Relaxed structures: TaNb3N4

The amount of V in TaNb3N4 was varied, by putting it in place of one Nb atom (site 2 of 3) in cells of 32 and 16 atoms. In each cell the atoms and the lattice relaxed.

TaNb3N4 (Pmm2), relaxed in r2SCAN (VASP):
{"group": "Pmm2", "cell": {"a": 2.966, "b": 5.595, "c": 5.136}, "sites": [["N", "2g", 0, 0.25, 0.0025], ["N", "2h", 0.5, 0.2515, 0.4975], ["Nb", "1a", 0, 0, 0.6667], ["Nb", "1c", 0.5, 0, 0.1664], ["Nb", "1d", 0.5, 0.5, 0.8347], ["Ta", "1b", 0, 0.5, 0.3322]]}

V substituting for Nb (site 2 of 3) in TaNb3N4 (Pmm2), 8.33% V, relaxed in r2SCAN (VASP):
{"group": "Fmm2", "cell": {"a": 11.139, "b": 11.832, "c": 10.233}, "sites": [["N", "8d", 0.1232, 0, 0.5012], ["N", "8d", 0.125, 0, 0.9987], ["N", "16e", 0.1239, 0.1231, 0.7499], ["N", "16e", 0.1248, 0.2498, 0.9988], ["N", "16e", 0.1257, 0.1251, 0.2513], ["Nb", "4a", 0, 0, 0.1666], ["Nb", "8c", 0, 0.1239, 0.4184], ["Nb", "8c", 0, 0.1247, 0.9151], ["Nb", "8c", 0, 0.2484, 0.6673], ["Nb", "16e", 0.249, 0.1249, 0.5828], ["Ta", "8b", 0.25, 0.25, 0.3336], ["Ta", "8d", 0.2492, 0, 0.8336], ["V", "4a", 0, 0, 0.6666]]}

V substituting for Nb (site 2 of 3) in TaNb3N4 (Pmm2), 8.33% V, relaxed in PBEsol (VASP):
{"group": "Fmm2", "cell": {"a": 10.997, "b": 11.781, "c": 10.196}, "sites": [["N", "8d", 0.1231, 0, 0.5022], ["N", "8d", 0.125, 0, 0.9991], ["N", "16e", 0.1237, 0.1226, 0.7493], ["N", "16e", 0.1248, 0.2497, 0.999], ["N", "16e", 0.1255, 0.1251, 0.251], ["Nb", "4a", 0, 0, 0.1667], ["Nb", "8c", 0, 0.124, 0.4184], ["Nb", "8c", 0, 0.1246, 0.9151], ["Nb", "8c", 0, 0.2484, 0.6671], ["Nb", "16e", 0.2491, 0.1249, 0.5829], ["Ta", "8b", 0.25, 0.25, 0.3334], ["Ta", "8d", 0.2495, 0, 0.8337], ["V", "4a", 0, 0, 0.6665]]}

V substituting for Nb (site 2 of 3) in TaNb3N4 (Pmm2), 16.7% V, relaxed in r2SCAN (VASP):
{"group": "Fmm2", "cell": {"a": 5.892, "b": 11.088, "c": 10.206}, "sites": [["N", "8c", 0, 0.123, 0.4989], ["N", "8c", 0, 0.1248, 0.0011], ["N", "16e", 0.2467, 0.1239, 0.25], ["Nb", "4a", 0, 0, 0.8325], ["Nb", "8b", 0.25, 0.25, 0.4169], ["Nb", "8d", 0.2485, 0, 0.5837], ["Ta", "8c", 0, 0.25, 0.6665], ["V", "4a", 0, 0, 0.3333]]}

V substituting for Nb (site 2 of 3) in TaNb3N4 (Pmm2), 16.7% V, relaxed in PBEsol (VASP):
{"group": "Fmm2", "cell": {"a": 5.87, "b": 10.945, "c": 10.162}, "sites": [["N", "8c", 0, 0.1229, 0.4979], ["N", "8c", 0, 0.125, 0.0009], ["N", "16e", 0.2455, 0.1237, 0.2506], ["Nb", "4a", 0, 0, 0.8328], ["Nb", "8b", 0.25, 0.25, 0.4168], ["Nb", "8d", 0.2489, 0, 0.5835], ["Ta", "8c", 0, 0.2496, 0.6665], ["V", "4a", 0, 0, 0.3335]]}
